Relaxed structures: Ni5Mn2Sb

In Ni5Mn2Sb, every Mn atom was replaced by Ag or Au. Each began in the structure of Ni5Mn2Sb, and the atoms and the lattice relaxed within its symmetry.

Ni5Ag2Sb (I4/mmm), relaxed in PBEsol:
{"group": "I4/mmm", "cell": {"a": 3.835, "c": 14.07}, "sites": [["Ag", "4e", 0, 0, 0.2476], ["Ni", "2a", 0, 0, 0], ["Ni", "8g", 0, 0.5, 0.1179], ["Sb", "2b", 0, 0, 0.5]]}

Ni5Ag2Sb (I4/mmm), relaxed in HSE06:
{"group": "I4/mmm", "cell": {"a": 3.937, "c": 13.632}, "sites": [["Ag", "4e", 0, 0, 0.2474], ["Ni", "2a", 0, 0, 0], ["Ni", "8g", 0, 0.5, 0.1139], ["Sb", "2b", 0, 0, 0.5]]}

Ni5Au2Sb (I4/mmm), relaxed in PBEsol:
{"group": "I4/mmm", "cell": {"a": 3.878, "c": 13.909}, "sites": [["Au", "4e", 0, 0, 0.2465], ["Ni", "2a", 0, 0, 0], ["Ni", "8g", 0, 0.5, 0.1182], ["Sb", "2b", 0, 0, 0.5]]}

Ni5Au2Sb (I4/mmm), relaxed in HSE06 (doubtful: it relaxed to a cell whose proportions differ from the given one's by over 8%):
{"group": "I4/mmm", "cell": {"a": 4.031, "c": 13.034}, "sites": [["Au", "4e", 0, 0, 0.2457], ["Ni", "2a", 0, 0, 0], ["Ni", "8g", 0, 0.5, 0.1143], ["Sb", "2b", 0, 0, 0.5]]}

Ni5Au2Sb (I4/mmm), held on the lattice of Ni5Mn2Sb, relaxed in r2SCAN:
{"group": "I4/mmm", "cell": {"a": 3.686, "c": 14.393}, "sites": [["Au", "4e", 0, 0, 0.2472], ["Ni", "2a", 0, 0, 0], ["Ni", "8g", 0, 0.5, 0.1184], ["Sb", "2b", 0, 0, 0.5]]}

Ni5Au2Sb (I4/mmm), held on the lattice of Ni5Mn2Sb, relaxed in PBEsol:
{"group": "I4/mmm", "cell": {"a": 3.614, "c": 14.414}, "sites": [["Au", "4e", 0, 0, 0.2477], ["Ni", "2a", 0, 0, 0], ["Ni", "8g", 0, 0.5, 0.119], ["Sb", "2b", 0, 0, 0.5]]}

Ni5Au2Sb (I4/mmm), held on the lattice of Ni5Mn2Sb, relaxed in HSE06:
{"group": "I4/mmm", "cell": {"a": 3.848, "c": 13.921}, "sites": [["Au", "4e", 0, 0, 0.2476], ["Ni", "2a", 0, 0, 0], ["Ni", "8g", 0, 0.5, 0.1165], ["Sb", "2b", 0, 0, 0.5]]}
